Relaxed structures: SrB2S4

In SrB2S4, one S atom in 16 (site 1 of 2) was replaced by As or Se. All runs used one cell of 28 atoms, in which the atoms and the lattice relaxed.

As substituting for S (site 1 of 2) in SrB2S4 (P2/m), 1 in 16, spin-polarized, relaxed in HSE06 (VASP):
28
Lattice="-2.5597 5.1135 0 7.8652 5.2088 0 -5.2124 -0.0476 -10.3872" pbc="T T T"
S -1.233 7.694 -8.986
As -3.886 2.533 -8.846
Sr 2.556 5.093 -7.749
Sr -2.463 5.182 -7.749
S -1.262 2.569 -6.604
S 1.355 7.706 -6.604
B -2.587 2.503 -5.196
B 0.021 2.608 -5.169
S -3.859 3.954 -5.2
S 1.344 4 -5.162
S -1.251 6.274 -5.162
S 3.952 6.321 -5.2
B 0.072 7.667 -5.169
B 2.68 7.772 -5.196
S -1.292 2.548 -3.764
S 1.385 7.726 -3.764
Sr -2.563 5.111 -2.606
Sr 2.656 5.163 -2.606
S 3.979 7.742 -1.451
S 1.326 2.581 -1.438
B -0.011 2.555 -0.044
B 2.664 2.606 -0.044
S -1.328 3.956 -0.013
S 3.934 4.063 -0.041
S 1.421 6.318 -0.013
S 6.584 6.307 -0.041
B 5.272 7.702 -0.028
B 2.686 7.782 -0.028

As substituting for S (site 1 of 2) in SrB2S4 (P2/m), 1 in 16, spin-polarized, relaxed in PBEsol (VASP):
28
Lattice="-2.5485 5.0369 0 7.8339 5.1323 0 -5.1912 -0.0477 -10.2086" pbc="T T T"
S -1.227 7.579 -8.795
As -3.87 2.495 -8.646
Sr 2.546 5.03 -7.622
Sr -2.452 5.092 -7.622
S -1.257 2.524 -6.526
S 1.351 7.598 -6.526
B -2.576 2.464 -5.109
B 0.021 2.563 -5.083
S -3.845 3.926 -5.114
S 1.33 3.973 -5.075
S -1.236 6.148 -5.075
S 3.94 6.195 -5.114
B 0.073 7.558 -5.083
B 2.67 7.657 -5.109
S -1.287 2.505 -3.667
S 1.381 7.616 -3.667
Sr -2.546 5.033 -2.566
Sr 2.64 5.089 -2.566
S 3.964 7.627 -1.458
S 1.321 2.542 -1.444
B -0.007 2.495 -0.041
B 2.649 2.589 -0.041
S -1.31 3.917 -0.003
S 3.929 4.045 -0.043
S 1.404 6.204 -0.003
S 6.548 6.171 -0.043
B 5.251 7.584 -0.024
B 2.677 7.67 -0.024

As substituting for S (site 1 of 2) in SrB2S4 (P2/m), 1 in 16, spin-polarized, relaxed in r2SCAN (VASP):
28
Lattice="-2.57 5.1076 0 7.8809 5.1947 0 -5.2255 -0.0435 -10.3662" pbc="T T T"
S -1.242 7.683 -8.954
As -3.898 2.532 -8.821
Sr 2.559 5.09 -7.737
Sr -2.474 5.169 -7.737
S -1.266 2.563 -6.601
S 1.352 7.696 -6.601
B -2.595 2.503 -5.183
B 0.019 2.6 -5.158
S -3.874 3.963 -5.188
S 1.339 4.006 -5.151
S -1.254 6.253 -5.151
S 3.96 6.295 -5.188
B 0.067 7.659 -5.158
B 2.68 7.756 -5.183
S -1.297 2.544 -3.742
S 1.382 7.715 -3.742
Sr -2.57 5.105 -2.603
Sr 2.656 5.153 -2.603
S 1.328 2.576 -1.451
S 3.983 7.727 -1.46
B -0.011 2.542 -0.044
B 2.667 2.609 -0.044
S -1.324 3.962 -0.01
S 3.95 4.067 -0.043
S 1.41 6.297 -0.01
S 6.586 6.278 -0.043
B 5.28 7.688 -0.027
B 2.687 7.765 -0.027

Se substituting for S (site 1 of 2) in SrB2S4 (P2/m), 1 in 16, relaxed in HSE06 (VASP):
28
Lattice="-2.5855 5.1432 0 7.8266 5.179 0 -5.2061 -0.0179 -10.3534" pbc="T T T"
S -1.275 7.724 -8.954
Se -3.896 2.563 -8.799
Sr 2.595 5.111 -7.75
Sr -2.56 5.194 -7.75
S -1.286 2.592 -6.59
S 1.321 7.712 -6.59
B -2.595 2.533 -5.173
B 0.007 2.621 -5.163
S -3.873 3.984 -5.175
S 1.341 4.001 -5.161
S -1.306 6.303 -5.161
S 3.908 6.32 -5.175
B 0.028 7.684 -5.163
B 2.63 7.771 -5.173
S -1.297 2.577 -3.748
S 1.332 7.728 -3.748
Sr -2.596 5.148 -2.599
Sr 2.631 5.156 -2.599
S 3.931 7.742 -1.454
S 1.31 2.581 -1.403
B 2.649 2.547 -0.023
B -0.029 2.614 -0.023
S -1.346 3.995 -0.028
S 3.898 4.016 -0.022
S 1.381 6.309 -0.028
S 6.55 6.324 -0.022
B 5.222 7.706 -0.029
B 2.64 7.777 -0.029

Se substituting for S (site 1 of 2) in SrB2S4 (P2/m), 1 in 16, relaxed in PBEsol (VASP):
28
Lattice="-2.5749 5.0699 0 7.7978 5.1067 0 -5.1863 -0.0184 -10.1832" pbc="T T T"
S -1.269 7.614 -8.774
Se -3.881 2.526 -8.616
Sr 2.58 5.038 -7.622
Sr -2.543 5.12 -7.622
S -1.28 2.555 -6.516
S 1.316 7.603 -6.516
B -2.585 2.499 -5.09
B 0.007 2.58 -5.078
S -3.862 3.958 -5.093
S 1.329 3.975 -5.075
S -1.293 6.183 -5.075
S 3.899 6.2 -5.093
B 0.029 7.578 -5.078
B 2.622 7.659 -5.09
S -1.293 2.539 -3.653
S 1.329 7.619 -3.653
Sr -2.586 5.075 -2.556
Sr 2.622 5.083 -2.556
S 3.917 7.632 -1.465
S 1.306 2.544 -1.414
B 2.64 2.514 -0.024
B -0.028 2.574 -0.024
S -1.335 3.97 -0.026
S 3.889 3.991 -0.02
S 1.372 6.189 -0.026
S 6.52 6.204 -0.02
B 5.204 7.6 -0.029
B 2.631 7.664 -0.029

Se substituting for S (site 1 of 2) in SrB2S4 (P2/m), 1 in 16, relaxed in r2SCAN (VASP):
28
Lattice="-2.5938 5.1386 0 7.845 5.1709 0 -5.2194 -0.0161 -10.3321" pbc="T T T"
S -1.281 7.716 -8.923
Se -3.907 2.561 -8.77
Sr 2.597 5.105 -7.734
Sr -2.565 5.188 -7.734
S -1.288 2.59 -6.588
S 1.32 7.704 -6.588
B -2.603 2.535 -5.162
B 0.006 2.614 -5.151
S -3.889 3.993 -5.164
S 3.92 6.3 -5.164
B 0.025 7.679 -5.151
B 2.634 7.759 -5.162
S 1.337 4.008 -5.149
S -1.305 6.285 -5.149
S -1.301 2.574 -3.726
S 1.333 7.719 -3.726
Sr -2.604 5.143 -2.593
Sr 2.635 5.15 -2.593
S 3.938 7.732 -1.464
S 1.313 2.577 -1.415
B 2.656 2.547 -0.026
B -0.03 2.607 -0.026
S -1.343 4.003 -0.028
S 3.914 4.022 -0.023
S 1.375 6.29 -0.028
S 6.557 6.303 -0.023
B 5.233 7.7 -0.029
B 2.644 7.765 -0.029
